Relaxed structures from a DFT study of vanadium (V, which isn't a vacancy) on Ge's site in GeSi (F-43m)

They can include metastable forms and reference structures, such as a clean host or a free molecule. Learned potentials proposed many of the starting structures, and made any amorphous part.

A periodic cell (Ge26Si27V, charge +1), relaxed in r2SCAN:
54
Lattice="-8.3202 0 8.3202 0 8.3202 8.3202 -8.3202 8.3202 0" pbc="T T T"
Ge -2.696 2.706 0.022
V -7.935 7.848 0.391
Ge -2.837 0.055 2.808
Ge -0.04 2.821 2.782
Si -4.181 4.195 4.14
Si -6.95 6.974 4.135
Si -9.715 9.728 4.16
Ge -5.512 0.057 5.483
Ge -2.795 2.798 5.521
Ge -0.047 5.512 5.473
Ge -5.567 5.581 5.517
Ge -8.334 8.337 5.539
Ge -8.306 2.704 5.626
Ge -11.079 5.539 5.561
Ge -5.543 11.093 5.553
Si -6.941 4.192 6.909
Si -9.706 6.95 6.933
Si -4.177 6.962 6.905
Si -12.477 9.729 6.922
Si -6.942 9.719 6.928
Si -9.722 12.483 6.917
Ge -5.538 2.819 8.275
Ge -2.847 5.511 8.268
Ge -8.323 5.555 8.317
Ge -11.099 8.339 8.306
Ge -5.557 8.328 8.312
Ge -8.337 11.103 8.303
Si -15.321 9.83 9.637
Si -9.729 4.194 9.703
Si -12.501 6.974 9.689
Si -6.942 6.951 9.698
Si -9.711 9.721 9.698
Si -4.188 9.737 9.695
Si -12.494 12.466 9.723
Si -6.962 12.51 9.679
Si -9.901 15.249 9.701
Ge -11.123 5.581 11.076
Ge -5.561 5.551 11.079
Ge -8.329 8.329 11.084
Ge -13.887 8.369 11.07
Ge -11.089 11.092 11.097
Ge -5.57 11.136 11.072
Ge -8.344 13.898 11.074
Si -9.733 6.961 12.465
Si -12.443 9.72 12.518
Si -6.947 9.738 12.454
Si -9.708 12.446 12.517
Si -15.236 12.467 12.468
Si -12.477 15.218 12.483
Ge -11.009 8.345 13.95
Si -15.258 15.252 15.06
Si -12.442 12.446 15.252
Si -9.421 9.472 15.548
Ge -13.888 13.901 16.619

A periodic cell (Ge26Si27V, charge +1, atomic moments summing to 1.8 μB), relaxed in r2SCAN:
54
Lattice="-8.3202 0 8.3202 0 8.3202 8.3202 -8.3202 8.3202 0" pbc="T T T"
Ge -2.835 0.083 2.807
Ge -5.574 2.829 2.751
Ge -8.328 5.592 2.785
Si -4.172 4.185 4.149
Si -6.923 6.98 4.159
Si -9.701 9.731 4.166
Ge -5.514 0.082 5.486
Ge -2.784 2.798 5.533
Ge -5.564 5.564 5.535
Ge -8.323 2.733 5.599
Ge -11.082 5.568 5.557
Ge -8.322 8.345 5.551
Si -6.936 4.163 6.93
Si -9.7 6.951 6.941
Si -4.178 6.957 6.914
Si -12.472 9.732 6.936
Si -6.934 9.73 6.932
Si -9.713 12.486 6.926
Ge -11.044 2.733 8.322
Ge -5.576 2.759 8.319
Ge -2.837 5.522 8.285
Ge -13.855 5.59 8.315
Ge -8.321 5.551 8.319
Ge -11.09 8.346 8.319
Ge -5.56 8.335 8.313
Ge -8.327 11.119 8.312
V -8.169 16.246 8.471
Si -9.707 4.163 9.706
Si -6.941 6.943 9.7
Si -12.478 6.977 9.717
Si -15.264 9.67 9.693
Si -9.708 9.731 9.705
Si -4.197 9.745 9.692
Si -12.512 12.444 9.706
Si -6.96 12.528 9.682
Si -9.928 15.18 9.809
Ge -8.316 2.757 11.063
Ge -11.102 5.563 11.079
Ge -5.561 5.55 11.079
Ge -8.329 8.335 11.081
Ge -13.83 8.391 11.127
Ge -11.087 11.117 11.107
Si -6.951 9.743 12.447
Si -15.253 12.444 12.448
Si -9.724 6.956 12.466
Si -12.429 9.716 12.532
Si -9.697 12.461 12.519
Si -12.487 15.238 12.473
Ge -8.351 5.521 13.804
Ge -11.041 8.354 13.921
Ge -13.853 11.117 13.875
Si -15.148 15.178 15.035
Si -12.438 12.461 15.263
Si -9.568 9.56 15.398

A periodic cell (Ge26Si27V, charge -1, atomic moments summing to 1.7 μB), relaxed in r2SCAN:
54
Lattice="-8.3202 0 8.3202 0 8.3202 8.3202 -8.3202 8.3202 0" pbc="T T T"
Ge -2.782 0.005 2.782
Ge -5.55 2.784 2.771
Si -6.932 6.95 4.144
Si -4.16 4.179 4.158
Si -9.706 9.72 4.156
Ge -5.539 0.005 5.538
Ge -2.774 2.78 5.546
Ge -11.092 5.543 5.549
Ge -5.548 5.567 5.543
Ge -8.322 8.323 5.542
Si -6.927 4.165 6.922
Si -9.703 6.937 6.936
Si -4.147 6.949 6.927
Si -12.483 9.719 6.933
Si -6.933 9.712 6.935
Si -9.707 12.492 6.932
Ge -5.552 2.772 8.324
Ge -8.319 5.537 8.322
Ge -2.792 5.532 8.323
Ge -11.097 8.321 8.318
Ge -5.541 8.321 8.322
Ge -8.321 11.098 8.32
V -8.303 16.529 8.337
Si -9.716 4.165 9.716
Si -6.935 6.938 9.706
Si -12.494 6.951 9.71
Si -15.274 9.716 9.684
Si -9.706 9.711 9.708
Si -4.158 9.722 9.707
Si -12.493 12.471 9.7
Si -6.936 12.496 9.706
Si -9.753 15.218 9.744
Ge -11.094 5.569 11.093
Ge -8.318 8.321 11.1
Ge -13.87 8.361 11.09
Ge -16.632 11.093 11.088
Ge -11.094 11.095 11.095
Ge -13.868 13.864 11.093
Ge -8.333 13.854 11.11
Si -9.712 6.95 12.496
Si -12.476 9.711 12.483
Si -6.934 9.722 12.484
Si -15.261 12.472 12.47
Si -9.699 12.47 12.495
Si -12.479 15.26 12.481
Ge -11.083 8.364 13.878
Ge -13.865 11.095 13.866
Ge -8.333 11.088 13.876
Ge -16.634 13.854 13.851
Si -15.212 15.217 15.213
Si -9.671 9.701 15.291
Si -12.464 12.468 15.262
Ge -11.084 11.087 16.632
Ge -13.848 13.852 16.632

A periodic cell (Ge26Si27V, charge -1, atomic moments summing to 2.8 μB), relaxed in r2SCAN:
54
Lattice="-8.3202 0 8.3202 0 8.3202 8.3202 -8.3202 8.3202 0" pbc="T T T"
Ge -2.771 0.023 2.78
Ge -5.549 2.785 2.772
Ge -8.328 5.555 2.789
Si -4.155 4.166 4.164
Si -6.918 6.935 4.162
Si -9.697 9.722 4.168
Ge -8.314 8.32 5.549
Ge -5.543 0.022 5.552
Ge -5.549 5.54 5.562
Ge -11.089 5.551 5.551
Ge -11.082 11.109 5.558
Si -6.929 4.128 6.937
Si -9.697 6.931 6.943
Si -4.152 6.935 6.932
Si -12.472 9.72 6.942
Si -6.931 9.715 6.937
Si -9.699 12.506 6.937
Ge -8.317 5.522 8.321
Ge -13.858 5.561 8.311
Ge -11.092 8.319 8.326
Ge -5.543 8.322 8.32
V -0.07 8.327 8.269
Ge -8.314 11.114 8.326
Ge -11.085 13.884 8.344
Ge -13.88 11.062 8.355
Si -9.7 4.127 9.71
Si -12.479 6.935 9.722
Si -6.938 6.932 9.7
Si -15.261 9.608 9.701
Si -9.703 9.714 9.707
Si -4.158 9.722 9.702
Si -12.489 12.466 9.699
Si -6.928 12.507 9.712
Si -9.702 15.245 9.748
Ge -11.077 5.539 11.088
Ge -5.549 5.548 11.091
Ge -13.851 8.342 11.11
Ge -8.319 8.322 11.096
Ge -16.602 11.062 11.081
Ge -11.096 11.1 11.101
Si -9.707 6.934 12.486
Si -12.484 9.7 12.475
Si -6.938 9.721 12.482
Si -15.26 12.467 12.472
Si -9.704 12.479 12.486
Si -12.48 15.257 12.482
Ge -11.121 8.333 13.836
Ge -13.857 11.1 13.864
Ge -8.351 11.097 13.858
Ge -16.612 13.886 13.872
Si -9.776 9.72 15.179
Si -12.476 12.481 15.259
Si -15.227 15.256 15.264
Ge -11.1 11.096 16.609

A periodic cell (Ge26Si27V, charge -3, atomic moments summing to 1.8 μB), relaxed in r2SCAN:
54
Lattice="-8.3202 0 8.3202 0 8.3202 8.3202 -8.3202 8.3202 0" pbc="T T T"
Ge -2.767 5.532 2.775
Si -6.929 6.919 4.14
Si -9.697 9.703 4.142
Si -4.157 4.144 4.162
Ge -8.312 8.3 5.538
Ge -2.798 8.32 5.522
Ge -5.545 5.532 5.553
Ge -11.089 11.058 5.551
Ge -8.29 13.87 5.594
Si -6.931 4.132 6.934
Si -9.707 6.922 6.931
Si -4.136 6.917 6.941
Si -12.499 9.704 6.942
Si -6.92 9.702 6.93
Si -9.708 12.473 6.931
V -8.36 0.212 8.286
Ge -8.319 5.517 8.322
Ge -11.101 8.3 8.327
Ge -5.531 8.299 8.323
Ge -8.315 11.075 8.325
Ge -5.585 13.876 8.293
Ge -13.858 11.081 8.363
Ge -11.047 13.869 8.351
Si -9.571 15.303 9.586
Si -9.704 4.131 9.712
Si -12.499 6.92 9.71
Si -6.926 6.919 9.714
Si -9.709 9.701 9.719
Si -4.135 9.705 9.705
Si -12.47 12.503 9.693
Si -6.924 12.482 9.716
Si -15.205 9.686 9.763
Ge -11.038 16.594 11.045
Ge -13.842 8.328 11.117
Ge -8.318 8.299 11.109
Ge -16.596 11.084 11.109
Ge -11.1 11.099 11.103
Ge -5.547 11.058 11.094
Ge -13.844 13.861 11.116
Ge -8.345 13.875 11.055
Si -9.698 6.918 12.505
Si -12.477 9.697 12.481
Si -6.937 9.704 12.506
Si -15.266 12.506 12.495
Si -9.696 12.518 12.461
Si -12.481 15.322 12.48
Ge -8.36 11.108 13.836
Ge -11.113 13.867 13.846
Ge -13.854 11.099 13.86
Ge -13.915 16.594 13.924
Si -9.808 9.769 15.146
Si -12.496 12.518 15.264
Si -15.378 15.305 15.39
Ge -11.122 11.107 16.602

A periodic cell (Ge26Si27V, charge -2, atomic moments summing to 2.1 μB), relaxed in r2SCAN:
54
Lattice="-8.3202 0 8.3202 0 8.3202 8.3202 -8.3202 8.3202 0" pbc="T T T"
Si -6.929 6.93 4.147
Si -4.157 4.166 4.162
Si -9.707 9.713 4.154
Ge -8.318 8.313 5.543
Ge -5.556 5.539 5.56
Ge -11.084 11.096 5.556
Si -6.931 4.124 6.937
Si -9.705 6.925 6.935
Si -4.143 6.924 6.936
Si -12.485 9.713 6.933
Si -6.93 9.709 6.936
Si -9.703 12.505 6.935
V -8.356 0.115 8.289
Ge -8.318 5.519 8.322
Ge -11.097 8.312 8.322
Ge -5.537 8.311 8.322
Ge -8.318 11.1 8.322
Ge -13.864 11.067 8.357
Ge -11.069 13.879 8.355
Si -9.702 4.124 9.71
Si -12.492 6.929 9.712
Si -6.93 6.924 9.71
Si -15.224 9.654 9.738
Si -9.704 9.708 9.709
Si -4.149 9.714 9.71
Si -12.476 12.479 9.693
Si -6.932 12.508 9.71
Si -9.647 15.301 9.669
Ge -11.079 5.539 11.085
Ge -13.844 8.333 11.118
Ge -8.317 8.312 11.102
Ge -16.602 11.068 11.097
Ge -11.095 11.093 11.101
Ge -5.551 11.094 11.09
Ge -13.856 13.853 11.103
Ge -8.349 13.88 11.081
Ge -11.075 16.621 11.08
Si -9.703 6.925 12.497
Si -12.479 9.701 12.481
Si -6.931 9.713 12.492
Si -15.266 12.48 12.485
Si -9.696 12.49 12.474
Si -12.479 15.277 12.482
Ge -11.121 8.324 13.838
Ge -13.858 11.093 13.864
Ge -8.354 11.091 13.85
Ge -16.602 13.88 13.891
Ge -11.1 13.855 13.862
Ge -13.881 16.621 13.886
Si -9.782 9.724 15.174
Si -12.487 12.49 15.267
Si -15.295 15.304 15.315
Ge -11.108 11.091 16.606
Ge -13.883 13.881 16.615

A periodic cell (Ge26Si27V, atomic moments summing to 1 μB), relaxed in r2SCAN:
54
Lattice="-8.3202 0 8.3202 0 8.3202 8.3202 -8.3202 8.3202 0" pbc="T T T"
Ge -2.76 2.777 0.025
Ge -2.785 0.025 2.787
Ge -5.549 2.788 2.776
Ge -0.025 2.794 2.77
Si -6.944 6.951 4.141
Si -4.163 4.184 4.16
Si -9.707 9.722 4.166
Ge -5.53 0.025 5.53
Ge -2.777 2.788 5.543
Ge -0.005 5.515 5.518
Ge -5.54 5.584 5.533
Ge -8.324 8.323 5.544
Ge -5.547 11.089 5.548
Ge -8.303 2.78 5.564
Ge -11.089 5.545 5.551
Si -6.923 4.201 6.917
Si -9.707 6.942 6.934
Si -4.15 6.952 6.936
Si -12.474 9.722 6.933
Si -6.934 9.707 6.933
Si -9.704 12.479 6.937
Ge -5.549 2.796 8.292
Ge -2.802 5.517 8.313
Ge -8.321 5.554 8.322
Ge -11.097 8.323 8.317
Ge -5.545 8.322 8.324
Ge -8.321 11.086 8.319
Ge -5.513 13.829 8.32
V -8.279 16.441 8.339
Si -15.335 9.772 9.623
Si -9.724 4.199 9.721
Si -6.935 6.943 9.708
Si -12.496 6.952 9.7
Si -9.708 9.708 9.708
Si -4.168 9.721 9.71
Si -12.497 12.464 9.712
Si -6.939 12.48 9.702
Si -9.778 15.194 9.766
Ge -5.55 5.547 11.09
Ge -11.107 5.584 11.104
Ge -8.318 8.323 11.098
Ge -13.905 8.356 11.056
Ge -11.095 11.088 11.095
Ge -8.326 13.833 11.119
Si -9.704 6.953 12.495
Si -12.481 9.71 12.482
Si -6.936 9.722 12.478
Si -15.248 12.463 12.462
Si -9.71 12.456 12.505
Si -12.477 15.248 12.479
Ge -11.058 8.354 13.905
Si -15.175 15.181 15.176
Si -12.451 12.453 15.251
Si -9.609 9.73 15.359

A periodic cell (Ge26Si27V, atomic moments summing to 2.4 μB), relaxed in r2SCAN:
54
Lattice="-8.3202 0 8.3202 0 8.3202 8.3202 -8.3202 8.3202 0" pbc="T T T"
Ge -2.804 0.05 2.804
Ge -5.549 2.804 2.773
Ge -8.321 5.54 2.81
Si -4.16 4.19 4.16
Si -6.929 6.959 4.158
Si -9.701 9.731 4.17
Ge -5.516 0.05 5.517
Ge -2.771 2.804 5.547
Ge -5.551 5.57 5.546
Ge -8.321 8.333 5.55
Ge -8.328 2.755 5.577
Ge -11.083 5.55 5.559
Si -6.929 4.167 6.926
Si -9.701 6.943 6.94
Si -4.162 6.96 6.925
Si -12.467 9.732 6.937
Si -6.933 9.724 6.933
Si -9.703 12.502 6.934
Ge -11.066 2.756 8.315
Ge -5.569 2.762 8.322
Ge -13.831 5.54 8.323
Ge -8.32 5.547 8.32
Ge -2.808 5.545 8.315
Ge -11.09 8.334 8.319
Ge -5.55 8.335 8.321
Ge -8.321 11.114 8.319
V -8.307 16.383 8.334
Si -9.714 4.168 9.711
Si -6.94 6.946 9.701
Si -12.48 6.959 9.713
Si -15.307 9.665 9.652
Si -9.708 9.725 9.707
Si -4.172 9.733 9.703
Si -12.507 12.456 9.703
Si -6.937 12.501 9.705
Si -9.825 15.18 9.825
Ge -8.315 2.764 11.069
Ge -11.092 5.571 11.091
Ge -5.557 5.553 11.082
Ge -8.319 8.336 11.091
Ge -13.875 8.366 11.084
Ge -11.099 11.107 11.1
Si -9.714 6.961 12.48
Si -12.479 9.706 12.482
Si -6.938 9.733 12.472
Si -15.257 12.457 12.453
Si -9.701 12.452 12.511
Si -12.479 15.236 12.481
Ge -8.322 5.544 13.831
Ge -11.083 8.366 13.879
Ge -13.862 11.107 13.861
Si -15.135 15.18 15.137
Si -9.643 9.649 15.32
Si -12.451 12.452 15.259

A periodic cell (Ge26Si27V, charge -2, atomic moments summing to 2.4 μB), relaxed in r2SCAN:
54
Lattice="-8.3202 0 8.3202 0 8.3202 8.3202 -8.3202 8.3202 0" pbc="T T T"
Ge -0.123 2.792 2.74
Ge -5.579 8.21 2.714
Si -4.169 4.2 4.127
Si -6.979 6.899 4.125
Si -9.783 9.711 4.131
Ge -2.762 2.832 5.529
Ge -5.532 5.598 5.535
Ge -8.351 8.329 5.501
Si -12.476 9.713 6.835
Si -6.964 4.194 6.851
Si -9.745 6.929 6.877
Si -4.101 6.976 6.911
Si -6.955 9.716 6.902
Si -9.698 12.581 6.918
Ge -5.543 2.799 8.175
Ge -8.342 5.557 8.28
Ge -11.114 8.331 8.275
Ge -5.544 8.329 8.285
Ge -8.338 11.122 8.28
Ge -11 13.981 8.36
V -16.118 8.826 8.821
Si -12.491 6.894 9.637
Si -12.469 12.502 9.614
Si -9.532 15.484 9.607
Si -9.774 4.191 9.652
Si -6.946 6.95 9.674
Si -9.711 9.718 9.668
Si -4.165 9.741 9.68
Si -6.953 12.527 9.67
Si -14.587 10.405 10.35
Ge -5.58 5.501 11.034
Ge -2.793 8.294 11.038
Ge -11.144 11.072 11.037
Ge -8.403 13.882 11.036
Ge -11.082 5.598 11.087
Ge -8.334 8.329 11.079
Ge -5.567 11.129 11.052
Si -12.51 9.661 12.432
Si -9.737 12.455 12.431
Si -12.526 15.246 12.417
Si -9.703 6.97 12.523
Si -6.94 9.743 12.456
Si -15.323 12.494 12.455
Ge -5.577 8.299 13.829
Ge -13.907 11.072 13.792
Ge -11.136 13.845 13.803
Ge -11.02 8.426 13.917
Ge -8.379 11.076 13.854
Ge -16.573 13.972 13.937
Si -12.513 12.457 15.2
Si -9.511 9.628 15.432
Si -15.33 15.484 15.405
Ge -13.908 13.881 16.536
Ge -11.09 11.07 16.56

A periodic cell (Ge26Si27V, charge -2, atomic moments summing to 2.1 μB), relaxed in r2SCAN:
54
Lattice="-8.3202 0 8.3202 0 8.3202 8.3202 -8.3202 8.3202 0" pbc="T T T"
Ge -2.759 5.524 2.774
Ge -5.509 8.297 2.815
Ge -8.288 11.08 2.808
Si -6.937 6.906 4.149
Si -4.158 4.142 4.164
Si -9.706 9.693 4.163
Ge -5.528 11.074 5.549
Ge -5.551 5.525 5.56
Ge -8.313 8.296 5.55
Ge -11.087 11.074 5.565
Ge -8.286 13.864 5.578
Si -6.93 4.114 6.938
Si -9.705 6.909 6.941
Si -4.129 6.915 6.933
Si -12.489 9.693 6.947
Si -6.924 9.695 6.941
Si -9.705 12.492 6.943
Ge -8.312 5.512 8.329
Ge -11.094 8.297 8.333
Ge -5.528 8.294 8.321
Ge -8.317 11.086 8.326
V -16.557 8.416 8.409
Ge -13.848 11.076 8.364
Ge -11.069 13.866 8.36
Si -9.702 4.114 9.713
Si -12.491 6.905 9.711
Si -6.922 6.914 9.716
Si -9.701 9.697 9.719
Si -4.142 9.696 9.71
Si -12.468 12.475 9.702
Si -6.932 12.493 9.711
Si -9.665 15.289 9.659
Si -15.146 9.733 9.832
Ge -8.316 8.295 11.108
Ge -11.097 11.077 11.111
Ge -5.553 11.073 11.088
Ge -13.854 13.842 11.113
Ge -8.36 13.867 11.074
Ge -11.072 16.602 11.083
Si -9.702 6.915 12.51
Si -12.461 9.671 12.501
Si -6.931 9.698 12.499
Si -15.26 12.475 12.503
Si -9.682 12.462 12.488
Si -12.479 15.272 12.494
Ge -11.08 8.332 13.875
Ge -8.357 11.052 13.88
Ge -11.097 13.838 13.865
Ge -13.889 16.604 13.901
Si -9.691 9.633 15.262
Si -12.468 12.459 15.283
Si -15.307 15.283 15.307
Ge -11.074 11.046 16.606
Ge -13.882 13.863 16.607

A periodic cell (Ge63Si64V, atomic moments summing to 1 μB), relaxed in r2SCAN:
128
Lattice="-11.0936 0 11.0936 0 11.0936 11.0936 -11.0936 11.0936 0" pbc="T T T"
Ge -5.542 5.539 0.004
Ge -2.782 0.015 2.784
Ge -5.547 2.773 2.776
Ge -8.318 5.546 2.774
Si -9.714 9.707 4.148
Si -4.16 4.167 4.159
Si -6.934 6.94 4.158
Si -12.475 12.487 4.162
Ge -8.317 2.772 5.546
Ge -2.776 2.774 5.546
Ge -11.088 5.54 5.549
Ge -0.003 5.544 5.546
Ge -5.547 5.551 5.546
Ge -8.323 8.327 5.54
Ge -11.091 11.093 5.543
Ge -5.546 11.091 5.546
Ge -8.325 13.864 5.538
Si -6.934 4.167 6.932
Si -9.709 6.942 6.928
Si -4.16 6.94 6.933
Si -12.481 9.71 6.929
Si -6.934 9.707 6.932
Si -15.256 12.48 6.929
Si -9.707 12.481 6.931
Si -12.482 15.253 6.932
Ge -8.307 0.015 8.309
Ge -11.089 2.786 8.319
Ge -5.546 2.774 8.316
Ge -13.863 5.543 8.323
Ge -2.774 5.547 8.318
Ge -8.316 5.562 8.314
Ge -11.094 8.324 8.319
Ge -5.543 8.327 8.322
Ge -13.87 11.093 8.316
Ge -8.319 11.094 8.319
Ge -11.096 13.864 8.318
Ge -5.537 13.864 8.325
Ge -8.315 16.627 8.316
Ge -11.09 19.386 8.304
Si -9.701 4.177 9.697
Si -12.479 6.937 9.707
Si -6.93 6.942 9.708
Si -15.256 9.71 9.705
Si -9.706 9.71 9.706
Si -4.151 9.707 9.711
Si -18.022 12.487 9.71
Si -12.482 12.479 9.704
Si -6.931 12.481 9.706
Si -9.705 15.248 9.704
Si -15.253 15.253 9.703
Si -12.477 18.016 9.708
Ge -13.867 2.786 11.099
Ge -8.311 2.795 11.083
Ge -11.093 5.549 11.093
Ge -5.546 5.545 11.088
Ge -13.867 8.323 11.092
Ge -8.319 8.324 11.095
Ge -16.642 11.092 11.095
Ge -11.093 11.093 11.093
Ge -5.542 11.093 11.092
Ge -13.869 13.863 11.091
Ge -8.319 13.864 11.095
Ge -11.093 16.629 11.094
Ge -13.881 19.386 11.094
Ge -8.302 19.382 11.088
V -11.076 22.086 11.103
Si -20.832 12.532 12.444
Si -12.488 4.176 12.486
Si -15.257 6.941 12.478
Si -9.707 6.936 12.479
Si -18.037 9.708 12.472
Si -12.481 9.71 12.481
Si -6.929 9.711 12.48
Si -15.255 12.481 12.48
Si -9.705 12.479 12.482
Si -4.161 12.487 12.476
Si -12.483 15.247 12.481
Si -18.024 15.263 12.475
Si -6.933 15.252 12.482
Si -15.264 18.01 12.483
Si -9.708 18.017 12.478
Si -12.527 20.757 12.522
Ge -19.443 11.099 13.837
Ge -11.1 2.795 13.874
Ge -8.321 5.545 13.865
Ge -13.871 5.562 13.871
Ge -16.645 8.327 13.863
Ge -11.092 8.323 13.868
Ge -13.867 11.094 13.868
Ge -8.317 11.092 13.869
Ge -16.648 13.865 13.861
Ge -11.091 13.864 13.868
Ge -13.87 16.629 13.87
Ge -16.641 19.41 13.867
Ge -11.099 19.385 13.88
Si -18.038 12.477 15.241
Si -12.478 6.941 15.257
Si -15.254 9.707 15.252
Si -9.706 9.71 15.256
Si -12.48 12.482 15.255
Si -6.93 12.478 15.256
Si -15.257 15.242 15.258
Si -20.804 15.262 15.255
Si -9.703 15.252 15.253
Si -18.026 18.022 15.253
Si -12.482 18.006 15.265
Si -15.255 20.794 15.256
Ge -13.865 8.326 16.644
Ge -11.095 11.093 16.643
Ge -13.862 13.864 16.649
Ge -16.639 16.633 16.64
Ge -19.413 19.409 16.637
Ge -13.865 19.408 16.641
Ge -16.639 22.181 16.64
Si -12.475 9.707 18.036
Si -15.241 12.476 18.039
Si -9.711 12.487 18.025
Si -18.022 15.241 18.022
Si -12.474 15.257 18.028
Si -20.795 18.009 18.015
Si -15.251 18.02 18.027
Si -18.023 20.792 18.024
Ge -13.837 11.098 19.442
Ge -16.636 19.407 19.413
Si -12.437 12.507 20.844
Si -15.25 15.256 20.805
Si -18.012 18.004 20.796
Si -20.752 20.753 20.751

A periodic cell (Ge63Si64V, atomic moments summing to 1.1 μB), relaxed in r2SCAN:
128
Lattice="-11.0936 0 11.0936 0 11.0936 11.0936 -11.0936 11.0936 0" pbc="T T T"
Si -4.16 4.16 4.16
Si -6.933 6.935 4.16
Si -9.708 9.704 4.151
Si -12.481 12.481 4.152
Ge -5.546 5.546 5.545
Ge -8.323 8.323 5.543
Ge -11.091 11.094 5.537
Ge -5.544 11.09 5.545
Ge -13.864 13.863 5.544
Si -6.934 4.16 6.933
Si -9.706 6.933 6.933
Si -4.16 6.935 6.933
Si -12.479 9.709 6.928
Si -6.932 9.703 6.933
Si -15.256 12.48 6.933
Si -9.707 12.481 6.93
Si -12.482 15.254 6.932
Ge -8.32 5.547 8.321
Ge -11.093 8.321 8.317
Ge -5.543 8.321 8.323
Ge -13.867 11.09 8.317
Ge -8.317 11.094 8.316
Ge -16.643 13.862 8.32
Ge -11.093 13.865 8.318
Ge -13.865 16.639 8.32
Si -9.705 4.159 9.707
Si -12.481 6.933 9.706
Si -6.933 6.934 9.707
Si -15.259 9.708 9.708
Si -9.705 9.707 9.705
Si -4.151 9.703 9.708
Si -18.037 12.481 9.707
Si -12.482 12.478 9.706
Si -6.93 12.48 9.706
Si -15.257 15.253 9.705
Si -9.706 15.252 9.706
Si -12.481 18.027 9.707
Ge -11.093 5.545 11.092
Ge -13.867 8.321 11.091
Ge -8.317 8.321 11.094
Ge -16.646 11.096 11.092
Ge -11.091 11.091 11.092
Ge -5.537 11.094 11.09
Ge -19.409 13.875 11.103
Ge -13.867 13.865 11.091
Ge -8.317 13.865 11.093
Ge -16.637 16.641 11.095
Ge -11.092 16.637 11.093
Ge -5.546 16.64 11.091
Ge -13.87 19.402 11.104
V -11.09 22.178 11.087
Si -12.481 4.158 12.482
Si -15.254 6.933 12.48
Si -9.707 6.932 12.48
Si -18.034 9.705 12.478
Si -12.481 9.707 12.481
Si -6.927 9.709 12.479
Si -20.793 12.497 12.487
Si -15.256 12.48 12.482
Si -9.705 12.478 12.482
Si -4.152 12.479 12.482
Si -18.023 15.26 12.473
Si -12.483 15.252 12.483
Si -6.932 15.253 12.482
Si -15.259 18.023 12.478
Si -9.707 18.027 12.482
Si -12.492 20.779 12.493
Ge -13.864 5.547 13.864
Ge -16.641 8.322 13.861
Ge -11.091 8.321 13.866
Ge -19.411 11.101 13.866
Ge -13.867 11.092 13.867
Ge -8.318 11.089 13.867
Ge -22.176 13.873 13.87
Ge -16.645 13.867 13.865
Ge -11.091 13.866 13.867
Ge -5.543 13.862 13.864
Ge -19.413 16.636 13.866
Ge -13.867 16.641 13.867
Ge -8.32 16.638 13.866
Ge -16.638 19.412 13.869
Ge -11.103 19.402 13.871
Ge -13.868 22.175 13.869
Si -12.479 6.933 15.254
Si -15.254 9.702 15.255
Si -9.709 9.708 15.259
Si -18.023 12.473 15.257
Si -12.481 12.48 15.256
Si -6.932 12.479 15.255
Si -15.251 15.247 15.253
Si -20.808 15.26 15.258
Si -9.705 15.252 15.257
Si -18.026 18.023 15.255
Si -12.478 18.022 15.26
Si -15.257 20.807 15.257
Ge -13.861 8.322 16.641
Ge -11.093 11.095 16.646
Ge -19.413 13.866 16.632
Ge -13.864 13.866 16.646
Ge -8.32 13.861 16.643
Ge -22.184 16.641 16.64
Ge -16.639 16.632 16.64
Ge -11.094 16.641 16.638
Ge -19.41 19.412 16.64
Ge -13.869 19.412 16.638
Ge -16.638 22.182 16.639
Si -12.478 9.704 18.034
Si -15.257 12.473 18.024
Si -9.706 12.479 18.037
Si -18.028 15.247 18.029
Si -12.471 15.258 18.025
Si -20.802 18.021 18.022
Si -15.253 18.023 18.027
Si -18.024 20.806 18.024
Ge -13.866 11.1 19.411
Ge -16.632 13.867 19.413
Ge -11.1 13.873 19.41
Ge -19.41 16.639 19.411
Ge -13.866 16.635 19.413
Ge -22.176 19.4 19.405
Ge -16.64 19.411 19.409
Ge -19.409 22.172 19.411
Si -12.488 12.497 20.793
Si -15.257 15.259 20.81
Si -18.021 18.021 20.802
Si -20.786 20.771 20.788
Ge -13.869 13.872 22.179
Ge -19.403 19.399 22.178
